Trigonal Rb2NaIrBr6 from first principles

The starting structure is a calculated one, made by putting other elements into a structure from the Materials Project or the Crystallography Open Database and relaxing it with the learned potential PET-OMat.

Method
Our DFT code relaxed the cell in HSE06, with our DFT code's soft PAW datasets, plane waves to 420 eV, Gaussian smearing of 0.02 eV. A copy was also relaxed with r2SCAN (our DFT code) and r2SCAN+SOC (our DFT code).

Computing times, on virtual CPUs of a shared AMD EPYC server
Method | k-points | One run
HSE06 (our DFT code) | 4×4×4 | 75 s on 2 CPUs
r2SCAN (our DFT code) | 4×4×4 | 39 s on 1 CPU
r2SCAN+SOC (our DFT code) | 4×4×4 | 36 s on 2 CPUs
HLE17 (VASP) | 4×4×4 | not given
One run is the wall time to compute the 10-atom cell from scratch, at fixed geometry with those k-points, plus any analysis of its bands, orbitals and charges, which differs between methods.

The formation energy's elemental references include the Br2 molecule.

Structure
{"space_group": "P-3m1 (No. 164)", "abc_angstrom": [7.529, 7.529, 7.126], "angles": [90, 90, 120], "sites": [["Na", "1a", 0, 0, 0], ["Br", "6i", 0.3121, 0.1561, 0.2955], ["Rb", "2d", 0.3333, 0.6667, 0.3296], ["Ir", "1b", 0, 0, 0.5]]}

Properties
Property | Method and value
Band gap (eV) | HSE06 gives 3.24, r2SCAN gives 2.06, r2SCAN+SOC gives 1.87
Formation energy (eV/atom) | HSE06 gives −1.357, r2SCAN gives −1.445, r2SCAN+SOC gives −1.444
Volume per atom (Å³) | HSE06 gives 34.98, r2SCAN gives 33.48, r2SCAN+SOC gives 33.51
Harmonic-mean electron mass (m_e) | r2SCAN gives 1.013, r2SCAN+SOC gives 1.052
Harmonic-mean hole mass (m_e) | r2SCAN gives 2.66

In HSE06 the gap is indirect. HLE17 in the program VASP disagrees on the harmonic-mean hole mass, giving 3.97 m_e. The machine-learned potential PET-OMAD-S+D3(BJ) disagrees on the volume per atom, giving 29.35 Å³.

Stability
At 0 K, PBEsol in our DFT code finds no imaginary vibration at the zone centre.